Crystal record: MnPtFe6 (P-6m2)

This crystal was derived from CoPtNi6 (P-6m2) by replacing Ni by Fe, then replacing Co by Mn.

We optimised the atoms and lattice with plane-wave r2SCAN in our DFT code, keeping the symmetry. We then ran the hybrid HSE06 (our DFT code) and PBEsol+SOC (VASP) on the result.

Computing times, on virtual CPUs of a shared AMD EPYC server
Method | k-points | One run
r2SCAN (our DFT code) | 9×9×9 | 3 min on 1 CPU
r2SCAN (VASP) | 9×9×9 | not given
PBEsol+SOC (VASP) | 9×9×9 | not given
TM (VASP) | 9×9×9 | not given
HSE06 (our DFT code) | 7×7×7 | 62 s on 12 CPUs
HSEsol (our DFT code) | 7×7×7 | 69 s on 12 CPUs
PBEsol+DMFT (w2dynamics) | 10×10×10 | not given
One run is the wall time to compute the 8-atom cell from scratch, at fixed geometry with those k-points, plus any analysis of its bands, orbitals and charges, which differs between methods. DMFT's k-points and times are for primitive cells, which can have fewer atoms, and one run covers its bands and all the iterations of its loop.

r2SCAN tends to overstate a metal's moments. The formation energy's elemental references include antiferromagnetic fcc Mn. HSE06 tends to make a metal's bands too wide and its moments too large, so a GGA is often nearer to measurement. The density of states is a broadened average over interpolated bands, and can be 20% or more from the value at the Fermi level itself. Bulk MnPtFe6 was computed with parallel spins. At its relaxed geometry under PBEsol, the lower of two antiparallel starts ends within 15 meV per magnetic atom, so the true order is left open. That test may not hold for r2SCAN, which finds much larger moments.

The crystal is hexagonal (P-6m2). Its primitive cell in JSON:
{"lattice_angstrom": [[5.244, 0.0, 0.0], [-2.622, 4.5414, 0.0], [0.0, 0.0, 4.3873]], "species": ["Mn", "Fe", "Fe", "Fe", "Fe", "Fe", "Fe", "Pt"], "fractional": [[0.0, 0.0, 0.0], [0.5088, 0.4912, 0.0], [0.9824, 0.4912, 0.0], [0.5088, 0.0176, 0.0], [0.8321, 0.1679, 0.5], [0.3358, 0.1679, 0.5], [0.8321, 0.6642, 0.5], [0.3333, 0.6667, 0.5]]}

Property | r2SCAN | HSE06 | PBEsol+SOC
Formation energy (eV/atom) | 0.049 | n/a | n/a
Spin moment per atom (μB) | 2.71 | 2.84 | 2.48
Volume per atom (Å³) | 13.06 | n/a | n/a
Density of states at E_F (states/eV per atom) | 0.82 | 0.37 | 1.28

It has no band gap in r2SCAN, and the states at the Fermi level are mainly Fe d. It has none in HSE06 or HSEsol either. Dynamical mean-field theory (PBEsol+DMFT in w2dynamics; U = 6.6 eV and J = 0.82 eV on Fe d; U = 6 eV and J = 0.76 eV on Mn d) describes the paramagnet at 600 K. Such results depend on U and J. The paramagnet is a metal whose carriers scatter off the localised d electrons of Mn, so no mass enhancement is given. It has unscreened d moments of up to 3.4 μB.

At 0 K, PBEsol in our DFT code finds no imaginary vibration at the zone centre. In r2SCAN it is unstable against its elements.